Relaxed structures: ScAsTe

In ScAsTe, one As atom in 8 was replaced by Si, P or Ge. All runs used one cell of 24 atoms, in which the atoms and the lattice relaxed.

ScAsTe (P4/nmm), relaxed in HSE06 (our DFT code):
{"group": "P4/nmm", "origin": 2, "cell": {"a": 3.895, "c": 8.686}, "sites": [["As", "2a", 0.25, 0.75, 0], ["Sc", "2c", 0.25, 0.25, 0.2529], ["Te", "2c", 0.25, 0.25, 0.6261]]}

ScAsTe (P4/nmm), relaxed in LDA (CP2K):
{"group": "P4/nmm", "origin": 2, "cell": {"a": 3.856, "c": 8.466}, "sites": [["As", "2a", 0.25, 0.75, 0], ["Sc", "2c", 0.25, 0.25, 0.2498], ["Te", "2c", 0.25, 0.25, 0.6288]]}

Si substituting for As in ScAsTe (P4/nmm), 1 in 8, relaxed in r2SCAN (our DFT code):
{"group": "I-4m2", "cell": {"a": 7.781, "c": 17.616}, "sites": [["As", "2b", 0, 0, 0.5], ["As", "4f", 0, 0.5, 0.5], ["As", "8g", 0.2425, 0.2425, 0], ["Sc", "8i", 0, 0.2492, 0.875], ["Sc", "8i", 0, 0.2498, 0.3772], ["Si", "2a", 0, 0, 0], ["Te", "8i", 0, 0.249, 0.6848], ["Te", "8i", 0, 0.2515, 0.1843]]}

Si substituting for As in ScAsTe (P4/nmm), 1 in 8, relaxed in PBEsol (our DFT code):
{"group": "I-4m2", "cell": {"a": 7.719, "c": 17.092}, "sites": [["As", "2b", 0, 0, 0.5], ["As", "4f", 0, 0.5, 0.5002], ["As", "8g", 0.2431, 0.2431, 0], ["Sc", "8i", 0, 0.2494, 0.8737], ["Sc", "8i", 0, 0.2499, 0.3758], ["Si", "2a", 0, 0, 0], ["Te", "8i", 0, 0.2491, 0.6866], ["Te", "8i", 0, 0.2513, 0.186]]}

Si substituting for As in ScAsTe (P4/nmm), 1 in 8, relaxed in r2SCAN+SOC (our DFT code):
{"group": "I-4m2", "cell": {"a": 7.781, "c": 17.619}, "sites": [["As", "2b", 0, 0, 0.5], ["As", "4f", 0, 0.5, 0], ["As", "8g", 0.2423, 0.2423, 0], ["Sc", "8i", 0, 0.249, 0.8753], ["Sc", "8i", 0, 0.2499, 0.3776], ["Si", "2a", 0, 0, 0], ["Te", "8i", 0, 0.249, 0.6848], ["Te", "8i", 0, 0.2514, 0.1845]]}

Si substituting for As in ScAsTe (P4/nmm), 1 in 8, relaxed in HSE06 (our DFT code):
{"group": "I-4m2", "cell": {"a": 7.755, "c": 17.43}, "sites": [["As", "2b", 0, 0, 0.5], ["As", "4f", 0, 0.5, 0.5002], ["As", "8g", 0.2436, 0.2436, 0], ["Sc", "8i", 0, 0.2492, 0.8737], ["Sc", "8i", 0, 0.2497, 0.3757], ["Si", "2a", 0, 0, 0], ["Te", "8i", 0, 0.249, 0.6862], ["Te", "8i", 0, 0.2517, 0.1852]]}

Si substituting for As in ScAsTe (P4/nmm), 1 in 8, relaxed in LDA (CP2K):
{"group": "I-4m2", "cell": {"a": 7.674, "c": 16.991}, "sites": [["As", "2b", 0, 0, 0.5], ["As", "4f", 0, 0.5, 0.5001], ["As", "8g", 0.243, 0.243, 0], ["Sc", "8i", 0, 0.2496, 0.8743], ["Sc", "8i", 0, 0.25, 0.3762], ["Si", "2a", 0, 0, 0], ["Te", "8i", 0, 0.2491, 0.6856], ["Te", "8i", 0, 0.2512, 0.1851]]}

P substituting for As in ScAsTe (P4/nmm), 1 in 8, relaxed in r2SCAN (our DFT code):
{"group": "I-4m2", "cell": {"a": 7.774, "c": 17.67}, "sites": [["As", "2b", 0, 0, 0.5], ["As", "4f", 0, 0.5, 0.0011], ["As", "8g", 0.2463, 0.2463, 0], ["P", "2a", 0, 0, 0], ["Sc", "8i", 0, 0.2467, 0.8785], ["Sc", "8i", 0, 0.2497, 0.3766], ["Te", "8i", 0, 0.2497, 0.1847], ["Te", "8i", 0, 0.2514, 0.6832]]}

P substituting for As in ScAsTe (P4/nmm), 1 in 8, relaxed in PBEsol (our DFT code):
{"group": "I-4m2", "cell": {"a": 7.725, "c": 17.044}, "sites": [["As", "2b", 0, 0, 0.5], ["As", "4f", 0, 0.5, 0.0006], ["As", "8g", 0.2462, 0.2462, 0], ["P", "2a", 0, 0, 0], ["Sc", "8i", 0, 0.2465, 0.8761], ["Sc", "8i", 0, 0.2498, 0.3749], ["Te", "8i", 0, 0.25, 0.1869], ["Te", "8i", 0, 0.2512, 0.6857]]}

P substituting for As in ScAsTe (P4/nmm), 1 in 8, relaxed in r2SCAN+SOC (our DFT code):
{"group": "I-4m2", "cell": {"a": 7.777, "c": 17.665}, "sites": [["As", "2b", 0, 0, 0.5], ["As", "4f", 0, 0.5, 0.001], ["As", "8g", 0.2464, 0.2464, 0], ["P", "2a", 0, 0, 0], ["Sc", "8i", 0, 0.2466, 0.8788], ["Sc", "8i", 0, 0.2497, 0.377], ["Te", "8i", 0, 0.2497, 0.1846], ["Te", "8i", 0, 0.2514, 0.6832]]}

P substituting for As in ScAsTe (P4/nmm), 1 in 8, relaxed in HSE06 (our DFT code):
{"group": "I-4m2", "cell": {"a": 7.757, "c": 17.4}, "sites": [["As", "2b", 0, 0, 0.5], ["As", "4f", 0, 0.5, 0.001], ["As", "8g", 0.2461, 0.2461, 0], ["P", "2a", 0, 0, 0], ["Sc", "8i", 0, 0.2468, 0.8759], ["Sc", "8i", 0, 0.2498, 0.3741], ["Te", "8i", 0, 0.2497, 0.187], ["Te", "8i", 0, 0.2513, 0.6856]]}

P substituting for As in ScAsTe (P4/nmm), 1 in 8, relaxed in LDA (CP2K):
{"group": "I-4m2", "cell": {"a": 7.681, "c": 16.939}, "sites": [["As", "2b", 0, 0, 0.5], ["As", "4f", 0, 0.5, 0.0007], ["As", "8g", 0.2463, 0.2463, 0], ["P", "2a", 0, 0, 0], ["Sc", "8i", 0, 0.2466, 0.8768], ["Sc", "8i", 0, 0.2498, 0.3754], ["Te", "8i", 0, 0.25, 0.1859], ["Te", "8i", 0, 0.2512, 0.6846]]}

Ge substituting for As in ScAsTe (P4/nmm), 1 in 8, relaxed in r2SCAN (our DFT code):
{"group": "I-4m2", "cell": {"a": 7.809, "c": 17.56}, "sites": [["As", "2b", 0, 0, 0.5], ["As", "4f", 0, 0.5, 0.5006], ["As", "8g", 0.2476, 0.2476, 0], ["Ge", "2a", 0, 0, 0], ["Sc", "8i", 0, 0.2497, 0.3765], ["Sc", "8i", 0, 0.2512, 0.874], ["Te", "8i", 0, 0.2485, 0.6857], ["Te", "8i", 0, 0.2513, 0.1841]]}

Ge substituting for As in ScAsTe (P4/nmm), 1 in 8, relaxed in PBEsol (our DFT code):
{"group": "I-4m2", "cell": {"a": 7.743, "c": 17.076}, "sites": [["As", "2b", 0, 0, 0.5], ["As", "4f", 0, 0.5, 0.5005], ["As", "8g", 0.2478, 0.2478, 0], ["Ge", "2a", 0, 0, 0], ["Sc", "8i", 0, 0.2498, 0.3752], ["Sc", "8i", 0, 0.2514, 0.8732], ["Te", "8i", 0, 0.2487, 0.6872], ["Te", "8i", 0, 0.251, 0.1856]]}

Ge substituting for As in ScAsTe (P4/nmm), 1 in 8, relaxed in r2SCAN+SOC (our DFT code):
{"group": "I-4m2", "cell": {"a": 7.81, "c": 17.563}, "sites": [["As", "2b", 0, 0, 0.5], ["As", "4f", 0, 0.5, 0.5005], ["As", "8g", 0.2474, 0.2474, 0], ["Ge", "2a", 0, 0, 0], ["Sc", "8i", 0, 0.2498, 0.3767], ["Sc", "8i", 0, 0.251, 0.8743], ["Te", "8i", 0, 0.2486, 0.6857], ["Te", "8i", 0, 0.2512, 0.1842]]}

Ge substituting for As in ScAsTe (P4/nmm), 1 in 8, relaxed in HSE06 (our DFT code):
{"group": "I-4m2", "cell": {"a": 7.783, "c": 17.398}, "sites": [["As", "2b", 0, 0, 0.5], ["As", "4f", 0, 0.5, 0.5007], ["As", "8g", 0.2483, 0.2483, 0], ["Ge", "2a", 0, 0, 0], ["Sc", "8i", 0, 0.2497, 0.3752], ["Sc", "8i", 0, 0.2515, 0.8726], ["Te", "8i", 0, 0.2483, 0.6871], ["Te", "8i", 0, 0.2516, 0.1849]]}

Ge substituting for As in ScAsTe (P4/nmm), 1 in 8, relaxed in LDA (CP2K):
{"group": "I-4m2", "cell": {"a": 7.695, "c": 16.977}, "sites": [["As", "2b", 0, 0, 0.5], ["As", "4f", 0, 0.5, 0.5004], ["As", "8g", 0.2473, 0.2473, 0], ["Ge", "2a", 0, 0, 0], ["Sc", "8i", 0, 0.2499, 0.3757], ["Sc", "8i", 0, 0.2514, 0.8738], ["Te", "8i", 0, 0.2487, 0.6862], ["Te", "8i", 0, 0.2509, 0.1848]]}
